Relaxed structures: HfTaC2

One point defect at a time was put into HfTaC2: Ta-on-Hf antisite; Ta vacancy; Hf-on-Ta antisite. The perfect cell has 28 atoms. Its lattice was held, and the atoms relaxed.

A neutral Ta-on-Hf antisite in HfTaC2 (R-3m), 28-atom cell, relaxed in LDA (VASP):
{"group": "R-3", "cell": {"a": 8.399, "c": 15.607}, "sites": [["C", "6c", 0, 0, 0.247], ["C", "18f", 0.0463, 0.8117, 0.9148], ["C", "18f", 0.0477, 0.8094, 0.4195], ["Hf", "18f", 0.048, 0.8093, 0.6666], ["Ta", "3a", 0, 0, 0], ["Ta", "3b", 0, 0, 0.5], ["Ta", "18f", 0.0463, 0.8083, 0.1667]]}

A neutral Ta vacancy in HfTaC2 (R-3m), 28-atom cell, relaxed in LDA (VASP):
{"group": "R-3", "cell": {"a": 8.399, "c": 15.607}, "sites": [["C", "6c", 0, 0, 0.2509], ["C", "18f", 0.0455, 0.8078, 0.4135], ["C", "18f", 0.0499, 0.7989, 0.9183], ["Hf", "3b", 0, 0, 0.5], ["Hf", "18f", 0.0506, 0.8158, 0.163], ["Ta", "18f", 0.0506, 0.8068, 0.667]]}

A neutral Hf-on-Ta antisite in HfTaC2 (R-3m), 28-atom cell, relaxed in LDA (VASP):
{"group": "R-3", "cell": {"a": 8.399, "c": 15.607}, "sites": [["C", "6c", 0, 0, 0.2529], ["C", "18f", 0.0475, 0.8097, 0.4139], ["C", "18f", 0.0489, 0.8069, 0.9188], ["Hf", "3a", 0, 0, 0], ["Hf", "3b", 0, 0, 0.5], ["Hf", "18f", 0.049, 0.8109, 0.1664], ["Ta", "18f", 0.0472, 0.8096, 0.6669]]}
